Magnetic moments of Ir2Co2P (Ccc2)

The starting structure is that of Pd2Cu2P (Ccc2), with Cu replaced by Co, and Pd replaced by Ir.

VASP relaxed the atoms and the lattice in PBE, with PBE PAW potentials (P, Co, Ir), a 520 eV cutoff, Gaussian smearing of 0.1 eV and 6×6×5 k-points along the computed cell's own vectors. The spins are collinear and spin–orbit coupling is left out, so no moment has an orbital part. An atom's moment is the part within a sphere round it, so the atoms' moments needn't add up to the cell's. In a test, such moments on V to Ni lay typically 0.2 to 0.4 μB from measured ordered moments. In a test, a search of spin orders like the one below ended with antiparallel spins for three in four known antiferromagnets, and with parallel ones for seven in eight ferromagnets.

Computing times, on virtual CPUs of a shared server
Method | k-points | Work | Runs | Total CPU time
PBE (VASP) | 6×6×5 | 1 cell of 10 atoms, relaxed | 5 | 1.9 h
A total includes any relaxation, mostly from another method's geometry, and further runs for band edges, spin states, other properties or references, whose cells and meshes can differ.

The PBE formation energy is against the pure elements, each relaxed by the same method, and has no fitted corrections. In a test on known compounds, such values lay typically 0.05 eV per atom from measured enthalpies, and over 0.18 in one case of ten. It doesn't show whether the crystal is stable against other compounds.

Property | Method and value
Net spin moment of the 10-atom cell | PBE gives 6.58 μB
Formation energy | PBE gives −0.056 eV/atom
Volume | PBE gives 12.93 Å³ per atom

In PBE the state given has parallel spins, and no gap or one of under 0.1 eV. Its spins started with sizes of 2.5 μB on Co. The crystal was first relaxed from a start with parallel spins, and two other patterns of signs were then tried at that geometry. The first state is the one given. The nearest other had antiparallel spins that cancel, and lay 23 meV per atom of Co above it. An order that wasn't tried may lie lower. The relaxation kept the symmetry of the atoms and their starting spins. Any distortions of under 0.02 Å were then averaged out.

The crystal is orthorhombic, Ccc2 (No. 37), with a = 6.762 Å, b = 7.016 Å, c = 5.450 Å. These and the sites are of the conventional cell, and the computed one has 10 atoms.

Element | Site | Position | Spin moment in PBE (μB)
P | 4c | 1/4, 1/4, 0.4901 | −0.02
Co | 8d | 0.0531, 0.1835, 0.1632 | 1.35
Ir | 8d | 0.1921, 0.5595, 0.3417 | 0.33